Relaxed structures: FeRhPt

Superlattices of FeRhPt and FeRuPt were built with (001) interfaces. Each has n planes of Rh and then n of Ru, and n was varied. Each stands free: its atoms and lattice relaxed, so the two kinds of layer share one in-plane lattice. The two pure crystals are given unstrained, in the same structure.

FeRhPt (I4mm), spin-polarized, not the ground state, relaxed in LDA (GPAW):
{"group": "I4mm", "cell": {"a": 2.663, "c": 10.94}, "sites": [["Fe", "2a", 0, 0, 0.0009], ["Pt", "2a", 0, 0, 0.3377], ["Rh", "2a", 0, 0, 0.6534]]}

FeRhPt (I4mm), spin-polarized, not the ground state, relaxed in r2SCAN (VASP) (doubtful):
{"group": "I4mm", "cell": {"a": 2.784, "c": 10.882}, "sites": [["Fe", "2a", 0, 0, 0.001], ["Pt", "2a", 0, 0, 0.3383], ["Rh", "2a", 0, 0, 0.6525]]}

Fe2RuRhPt2 (P4mm), 1 + 1 superlattice, spin-polarized, not the ground state, relaxed in LDA (GPAW):
{"group": "P4mm", "cell": {"a": 2.647, "c": 10.952}, "sites": [["Fe", "1a", 0, 0, 0.0052], ["Fe", "1b", 0.5, 0.5, 0.5008], ["Pt", "1a", 0, 0, 0.3343], ["Pt", "1b", 0.5, 0.5, 0.8391], ["Rh", "1a", 0, 0, 0.654], ["Ru", "1b", 0.5, 0.5, 0.1504]]}

Fe2RuRhPt2 (P4mm), 1 + 1 superlattice, spin-polarized, not the ground state, relaxed in r2SCAN (VASP) (doubtful):
{"group": "P4mm", "cell": {"a": 2.763, "c": 10.941}, "sites": [["Fe", "1a", 0, 0, 0.0009], ["Fe", "1b", 0.5, 0.5, 0.5022], ["Pt", "1a", 0, 0, 0.3344], ["Pt", "1b", 0.5, 0.5, 0.8386], ["Rh", "1a", 0, 0, 0.6525], ["Ru", "1b", 0.5, 0.5, 0.1553]]}

Fe2RuRhPt2 (P4mm), 2 + 2 superlattice, spin-polarized, relaxed in PBEsol (VASP):
{"group": "P4mm", "cell": {"a": 2.677, "c": 22.073}, "sites": [["Fe", "1a", 0, 0, 0.0022], ["Fe", "1a", 0, 0, 0.4997], ["Fe", "1b", 0.5, 0.5, 0.2514], ["Fe", "1b", 0.5, 0.5, 0.7509], ["Pt", "1a", 0, 0, 0.1674], ["Pt", "1a", 0, 0, 0.6687], ["Pt", "1b", 0.5, 0.5, 0.416], ["Pt", "1b", 0.5, 0.5, 0.92], ["Rh", "1a", 0, 0, 0.8283], ["Rh", "1b", 0.5, 0.5, 0.5772], ["Ru", "1a", 0, 0, 0.3251], ["Ru", "1b", 0.5, 0.5, 0.0769]]}

Fe2RuRhPt2 (P4mm), 2 + 2 superlattice, spin-polarized, relaxed in r2SCAN (VASP) (doubtful):
{"group": "P4mm", "cell": {"a": 2.736, "c": 22.255}, "sites": [["Fe", "1a", 0, 0, 0.5012], ["Fe", "1a", 0, 0, 0.9995], ["Fe", "1b", 0.5, 0.5, 0.2505], ["Fe", "1b", 0.5, 0.5, 0.7503], ["Pt", "1a", 0, 0, 0.167], ["Pt", "1a", 0, 0, 0.6688], ["Pt", "1b", 0.5, 0.5, 0.4176], ["Pt", "1b", 0.5, 0.5, 0.9183], ["Rh", "1a", 0, 0, 0.8265], ["Rh", "1b", 0.5, 0.5, 0.5766], ["Ru", "1a", 0, 0, 0.329], ["Ru", "1b", 0.5, 0.5, 0.0784]]}

FeRuPt (I4mm), spin-polarized, not the ground state, relaxed in r2SCAN (VASP) (doubtful):
{"group": "I4mm", "cell": {"a": 2.699, "c": 11.31}, "sites": [["Fe", "2a", 0, 0, 0.0005], ["Pt", "2a", 0, 0, 0.3339], ["Ru", "2a", 0, 0, 0.6575]]}
